Relaxed structures: CsRbMg2Cl6

In CsRbMg2Cl6, every Cl atom was replaced by F, Br or I. Each began in the structure of CsRbMg2Cl6, and the atoms and the lattice relaxed within its symmetry.

CsRbMg2Br6 (P-6m2), held on the lattice of CsRbMg2Cl6, relaxed in PBE (VASP):
{"group": "P-6m2", "cell": {"a": 7.343, "c": 6.244}, "sites": [["Br", "3j", 0.3318, 0.1659, 0], ["Br", "3k", 0.0001, 0.5, 0.5], ["Cs", "1c", "1/3", "2/3", 0], ["Mg", "2i", "2/3", "1/3", 0.2496], ["Rb", "1b", 0, 0, 0.5]]}
